Relaxed structures: Mg2MnCl6

In a sheet of Mg2MnCl6, one Cl atom in 18 (next to 1 Mg and 2 Mn) was replaced by O or S. All runs used one cell of 27 atoms, in which the atoms and the in-plane lattice relaxed.

A sheet of Mg2MnCl6, spin-polarized, relaxed in r2SCAN:
27
Lattice="5.4832 -9.5008 0 5.4832 9.5008 0 0 0 15.791" pbc="T T F"
Cl 5.483 -7.366 6.519
Cl 3.655 -4.221 6.533
Cl 7.311 -4.221 6.533
Cl 1.828 -1.081 6.513
Cl 5.483 -1.081 6.513
Cl 9.139 -1.081 6.513
Cl 3.655 2.135 6.519
Cl 7.311 2.135 6.519
Cl 5.483 5.28 6.533
Mg 3.655 -6.326 7.892
Mg 7.311 -6.326 7.892
Mg 5.483 -3.174 7.899
Mn 0 0 7.895
Mn 3.655 0 7.895
Mn 7.311 0 7.895
Mg 5.483 3.174 7.892
Mg 3.655 6.326 7.899
Mg 7.311 6.326 7.899
Cl 5.483 -5.28 9.258
Cl 3.655 -2.135 9.272
Cl 7.311 -2.135 9.272
Cl 1.828 1.081 9.278
Cl 5.483 1.081 9.278
Cl 9.139 1.081 9.278
Cl 3.655 4.221 9.258
Cl 7.311 4.221 9.258
Cl 5.483 7.366 9.272

O substituting for Cl (next to 1 Mg and 2 Mn) in a sheet of Mg2MnCl6, 1 in 18, spin-polarized, relaxed in r2SCAN:
27
Lattice="5.3939 -9.362 0 5.3939 9.362 0 0 0 15.791" pbc="T T F"
Cl 5.394 -1.174 6.342
Cl 3.526 2.114 6.445
Cl 7.262 2.114 6.445
Cl 5.394 -7.272 6.584
Cl 3.575 -4.17 6.569
Cl 7.212 -4.17 6.569
Cl 1.878 -0.998 6.616
Cl 8.91 -0.998 6.616
Cl 5.394 5.197 6.607
Mg 3.594 -6.231 7.949
Mg 7.194 -6.231 7.949
Mg 5.394 -3.109 7.89
Mn 3.779 0.113 7.861
Mn 7.008 0.113 7.861
Mg 5.394 2.905 7.942
Mn 5.394 -9.344 8.003
Mg 3.595 6.234 7.966
Mg 7.193 6.234 7.966
O 5.394 0.919 8.463
Cl 5.394 -5.183 9.321
Cl 3.649 -2.008 9.281
Cl 7.139 -2.008 9.281
Cl 1.911 1.063 9.331
Cl 8.877 1.063 9.331
Cl 3.63 4.095 9.313
Cl 7.158 4.095 9.313
Cl 5.394 7.27 9.364

O substituting for Cl (next to 1 Mg and 2 Mn) in a sheet of Mg2MnCl6, 1 in 18, spin-polarized, relaxed in PBEsol:
27
Lattice="5.3486 -9.2676 0 5.3486 9.2676 0 0 0 15.791" pbc="T T F"
Cl 5.349 -1.151 6.333
Cl 3.498 2.075 6.451
Cl 7.199 2.075 6.451
Cl 5.349 -7.213 6.577
Cl 3.541 -4.129 6.558
Cl 7.156 -4.129 6.558
Cl 1.869 -0.969 6.624
Cl 8.828 -0.969 6.624
Cl 5.349 5.137 6.608
Mg 5.349 -3.07 7.88
Mn 3.742 0.105 7.856
Mn 6.955 0.105 7.856
Mn 5.349 -9.246 8.001
Mg 3.565 -6.175 7.951
Mg 7.132 -6.175 7.951
Mg 1.785 -3.09 7.969
Mg 8.912 -3.09 7.969
Mg 5.349 2.875 7.953
O 5.349 0.884 8.467
Cl 5.349 -5.124 9.325
Cl 3.62 -1.964 9.276
Cl 7.077 -1.964 9.276
Cl 1.889 1.035 9.325
Cl 8.809 1.035 9.325
Cl 3.597 4.057 9.325
Cl 7.1 4.057 9.325
Cl 5.349 7.216 9.364

O substituting for Cl (next to 1 Mg and 2 Mn) in a sheet of Mg2MnCl6, 1 in 18, spin-polarized, relaxed in r2SCAN+rVV10:
27
Lattice="5.3668 -9.311 0 5.3668 9.311 0 0 0 15.791" pbc="T T F"
Cl 5.367 -1.163 6.34
Cl 3.51 2.102 6.442
Cl 7.224 2.102 6.442
Cl 5.367 -7.233 6.577
Cl 3.557 -4.146 6.563
Cl 7.177 -4.146 6.563
Cl 1.868 -0.993 6.612
Cl 8.865 -0.993 6.612
Cl 5.367 5.167 6.604
Mg 3.576 -6.198 7.946
Mg 7.158 -6.198 7.946
Mg 5.367 -3.091 7.887
Mn 3.756 0.111 7.865
Mn 6.978 0.111 7.865
Mg 5.367 2.893 7.943
Mn 5.367 -9.294 8.003
Mg 3.577 6.2 7.967
Mg 7.157 6.2 7.967
O 5.367 0.914 8.473
Cl 5.367 -5.155 9.321
Cl 3.63 -1.997 9.284
Cl 7.104 -1.997 9.284
Cl 1.9 1.058 9.335
Cl 8.833 1.058 9.335
Cl 3.61 4.074 9.316
Cl 7.123 4.074 9.316
Cl 5.367 7.231 9.37

S substituting for Cl (next to 1 Mg and 2 Mn) in a sheet of Mg2MnCl6, 1 in 18, spin-polarized, relaxed in r2SCAN:
27
Lattice="5.442 -9.4818 0 5.442 9.4818 0 0 0 15.791" pbc="T T F"
Cl 5.442 -7.361 6.523
Cl 3.626 -4.211 6.514
Cl 7.258 -4.211 6.514
Cl 5.442 -1.093 6.471
Cl 3.602 2.114 6.482
Cl 7.282 2.114 6.482
Cl 5.442 5.28 6.534
Cl 1.876 -1.02 6.571
Cl 9.009 -1.02 6.571
Mn 5.442 -9.465 7.935
Mg 1.819 -3.169 7.903
Mg 5.442 -3.176 7.889
Mn 3.716 0.037 7.935
Mn 7.168 0.037 7.935
Mg 5.442 3.119 7.896
Mg 1.821 3.169 7.883
Mg 9.063 3.169 7.883
Mg 3.623 6.313 7.903
S 5.442 0.973 9.211
Cl 5.442 -5.275 9.253
Cl 3.635 -2.131 9.264
Cl 7.249 -2.131 9.264
Cl 1.843 1.078 9.29
Cl 9.041 1.078 9.29
Cl 3.622 4.213 9.253
Cl 7.262 4.213 9.253
Cl 5.442 7.358 9.278

S substituting for Cl (next to 1 Mg and 2 Mn) in a sheet of Mg2MnCl6, 1 in 18, spin-polarized, relaxed in PBEsol:
27
Lattice="5.3847 -9.3852 0 5.3847 9.3852 0 0 0 15.791" pbc="T T F"
Cl 5.385 -7.304 6.522
Cl 3.586 -4.169 6.506
Cl 7.184 -4.169 6.506
Cl 5.385 -1.07 6.466
Cl 3.566 2.075 6.478
Cl 7.204 2.075 6.478
Cl 5.385 5.229 6.527
Cl 1.862 -0.983 6.586
Cl 8.907 -0.983 6.586
Mn 5.385 -9.364 7.944
Mg 1.8 -3.129 7.905
Mg 5.385 -3.139 7.886
Mg 8.969 -3.129 7.905
Mn 3.69 0.037 7.929
Mn 7.08 0.037 7.929
Mg 1.804 3.128 7.885
Mg 5.385 3.081 7.893
Mg 8.966 3.128 7.885
S 5.385 0.937 9.197
Cl 5.385 -5.223 9.261
Cl 3.6 -2.089 9.264
Cl 7.17 -2.089 9.264
Cl 1.828 1.047 9.285
Cl 8.942 1.047 9.285
Cl 3.586 4.168 9.262
Cl 7.183 4.168 9.262
Cl 5.385 7.301 9.282

S substituting for Cl (next to 1 Mg and 2 Mn) in a sheet of Mg2MnCl6, 1 in 18, spin-polarized, relaxed in r2SCAN+rVV10:
27
Lattice="5.4115 -9.4282 0 5.4115 9.4282 0 0 0 15.791" pbc="T T F"
Cl 5.411 -7.32 6.518
Cl 3.605 -4.188 6.51
Cl 7.218 -4.188 6.51
Cl 5.411 -1.088 6.466
Cl 3.583 2.102 6.478
Cl 7.24 2.102 6.478
Cl 5.411 5.25 6.529
Cl 1.865 -1.013 6.567
Cl 8.958 -1.013 6.567
Mn 5.411 -9.411 7.936
Mg 1.808 -3.15 7.903
Mg 5.411 -3.158 7.887
Mn 3.695 0.036 7.934
Mn 7.128 0.036 7.934
Mg 5.411 3.101 7.897
Mg 1.811 3.15 7.883
Mg 9.012 3.15 7.883
Mg 3.603 6.278 7.903
S 5.411 0.968 9.218
Cl 5.411 -5.246 9.257
Cl 3.614 -2.118 9.268
Cl 7.209 -2.118 9.268
Cl 1.833 1.071 9.295
Cl 8.99 1.071 9.295
Cl 3.602 4.189 9.257
Cl 7.221 4.189 9.257
Cl 5.411 7.317 9.283
